Relaxed structures: BaPd2Sb2

A uniaxial stress strained BaPd2Sb2 along [100]. Positive strain is tensile. The atoms and the rest of the lattice relaxed, so that the only stress is the imposed one.

BaPd2Sb2 (I4/mmm), unstable to distortion according to a learned potential, relaxed in r2SCAN (VASP):
{"group": "I4/mmm", "cell": {"a": 4.739, "c": 11.129}, "sites": [["Ba", "2a", 0, 0, 0], ["Pd", "4d", 0, 0.5, 0.25], ["Sb", "4e", 0, 0, 0.3646]]}

BaPd2Sb2 (I4/mmm), unstable to distortion according to a learned potential, relaxed in PBEsol (VASP):
{"group": "I4/mmm", "cell": {"a": 4.685, "c": 10.997}, "sites": [["Ba", "2a", 0, 0, 0], ["Pd", "4d", 0, 0.5, 0.25], ["Sb", "4e", 0, 0, 0.3651]]}

BaPd2Sb2 (I4/mmm), unstable to distortion according to a learned potential, relaxed in MS-B86bl (VASP):
{"group": "I4/mmm", "cell": {"a": 4.732, "c": 11.098}, "sites": [["Ba", "2a", 0, 0, 0], ["Pd", "4d", 0, 0.5, 0.25], ["Sb", "4e", 0, 0, 0.3628]]}

BaPd2Sb2 (I4/mmm), unstable to distortion according to a learned potential, relaxed in LDA (SIESTA):
{"group": "I4/mmm", "cell": {"a": 4.67, "c": 10.903}, "sites": [["Ba", "2a", 0, 0, 0], ["Pd", "4d", 0, 0.5, 0.25], ["Sb", "4e", 0, 0, 0.3657]]}

BaPd2Sb2 (I4/mmm), +1.2% uniaxial strain along [100], relaxed in r2SCAN (VASP):
{"group": "Immm", "cell": {"a": 4.731, "b": 4.795, "c": 11.069}, "sites": [["Ba", "2a", 0, 0, 0], ["Pd", "4j", 0, 0.5, 0.2513], ["Sb", "4i", 0, 0, 0.3641]]}

BaPd2Sb2 (I4/mmm), +1.2% uniaxial strain along [100], relaxed in PBEsol (VASP):
{"group": "Immm", "cell": {"a": 4.678, "b": 4.741, "c": 10.937}, "sites": [["Ba", "2a", 0, 0, 0], ["Pd", "4j", 0, 0.5, 0.2514], ["Sb", "4i", 0, 0, 0.3645]]}

BaPd2Sb2 (I4/mmm), +1.2% uniaxial strain along [100], relaxed in MS-B86bl (VASP):
{"group": "Immm", "cell": {"a": 4.727, "b": 4.789, "c": 11.036}, "sites": [["Ba", "2a", 0, 0, 0], ["Pd", "4j", 0, 0.5, 0.2511], ["Sb", "4i", 0, 0, 0.3622]]}

BaPd2Sb2 (I4/mmm), +1.2% uniaxial strain along [100], relaxed in LDA (SIESTA):
{"group": "Immm", "cell": {"a": 4.661, "b": 4.726, "c": 10.842}, "sites": [["Ba", "2a", 0, 0, 0], ["Pd", "4j", 0, 0.5, 0.2517], ["Sb", "4i", 0, 0, 0.3651]]}

BaPd2Sb2 (I4/mmm), +2.4% uniaxial strain along [100], relaxed in r2SCAN (VASP):
{"group": "Immm", "cell": {"a": 4.723, "b": 4.852, "c": 11.015}, "sites": [["Ba", "2a", 0, 0, 0], ["Pd", "4j", 0, 0.5, 0.2525], ["Sb", "4i", 0, 0, 0.3636]]}

BaPd2Sb2 (I4/mmm), +2.4% uniaxial strain along [100], relaxed in PBEsol (VASP):
{"group": "Immm", "cell": {"a": 4.671, "b": 4.797, "c": 10.882}, "sites": [["Ba", "2a", 0, 0, 0], ["Pd", "4j", 0, 0.5, 0.2528], ["Sb", "4i", 0, 0, 0.3639]]}

BaPd2Sb2 (I4/mmm), +2.4% uniaxial strain along [100], relaxed in MS-B86bl (VASP):
{"group": "Immm", "cell": {"a": 4.722, "b": 4.846, "c": 10.981}, "sites": [["Ba", "2a", 0, 0, 0], ["Pd", "4j", 0, 0.5, 0.2523], ["Sb", "4i", 0, 0, 0.3616]]}

BaPd2Sb2 (I4/mmm), +2.4% uniaxial strain along [100], relaxed in LDA (SIESTA):
{"group": "Immm", "cell": {"a": 4.654, "b": 4.782, "c": 10.787}, "sites": [["Ba", "2a", 0, 0, 0], ["Pd", "4j", 0, 0.5, 0.2534], ["Sb", "4i", 0, 0, 0.3645]]}

BaPd2Sb2 (I4/mmm), +3.6% uniaxial strain along [100], relaxed in r2SCAN (VASP):
{"group": "Immm", "cell": {"a": 4.716, "b": 4.909, "c": 10.963}, "sites": [["Ba", "2a", 0, 0, 0], ["Pd", "4j", 0, 0.5, 0.2536], ["Sb", "4i", 0, 0, 0.3631]]}

BaPd2Sb2 (I4/mmm), +3.6% uniaxial strain along [100], relaxed in PBEsol (VASP):
{"group": "Immm", "cell": {"a": 4.664, "b": 4.854, "c": 10.829}, "sites": [["Ba", "2a", 0, 0, 0], ["Pd", "4j", 0, 0.5, 0.2541], ["Sb", "4i", 0, 0, 0.3633]]}

BaPd2Sb2 (I4/mmm), +3.6% uniaxial strain along [100], relaxed in MS-B86bl (VASP):
{"group": "Immm", "cell": {"a": 4.716, "b": 4.903, "c": 10.93}, "sites": [["Ba", "2a", 0, 0, 0], ["Pd", "4j", 0, 0.5, 0.2535], ["Sb", "4i", 0, 0, 0.3609]]}

BaPd2Sb2 (I4/mmm), +3.6% uniaxial strain along [100], relaxed in LDA (SIESTA):
{"group": "Immm", "cell": {"a": 4.647, "b": 4.838, "c": 10.734}, "sites": [["Ba", "2a", 0, 0, 0], ["Pd", "4j", 0, 0.5, 0.255], ["Sb", "4i", 0, 0, 0.3638]]}

BaPd2Sb2 (I4/mmm), +3.6% uniaxial strain along [100], other dimensions held, relaxed in r2SCAN (VASP):
{"group": "Immm", "cell": {"a": 4.739, "b": 4.909, "c": 11.129}, "sites": [["Ba", "2a", 0, 0, 0], ["Pd", "4j", 0, 0.5, 0.2531], ["Sb", "4i", 0, 0, 0.3623]]}

BaPd2Sb2 (I4/mmm), +3.6% uniaxial strain along [100], other dimensions held, relaxed in PBEsol (VASP):
{"group": "Immm", "cell": {"a": 4.685, "b": 4.854, "c": 10.997}, "sites": [["Ba", "2a", 0, 0, 0], ["Pd", "4j", 0, 0.5, 0.2535], ["Sb", "4i", 0, 0, 0.3627]]}

BaPd2Sb2 (I4/mmm), +3.6% uniaxial strain along [100], other dimensions held, relaxed in MS-B86bl (VASP):
{"group": "Immm", "cell": {"a": 4.732, "b": 4.903, "c": 11.098}, "sites": [["Ba", "2a", 0, 0, 0], ["Pd", "4j", 0, 0.5, 0.2531], ["Sb", "4i", 0, 0, 0.36]]}

BaPd2Sb2 (I4/mmm), +3.6% uniaxial strain along [100], other dimensions held, relaxed in LDA (SIESTA):
{"group": "Immm", "cell": {"a": 4.67, "b": 4.838, "c": 10.903}, "sites": [["Ba", "2a", 0, 0, 0], ["Pd", "4j", 0, 0.5, 0.2543], ["Sb", "4i", 0, 0, 0.3633]]}
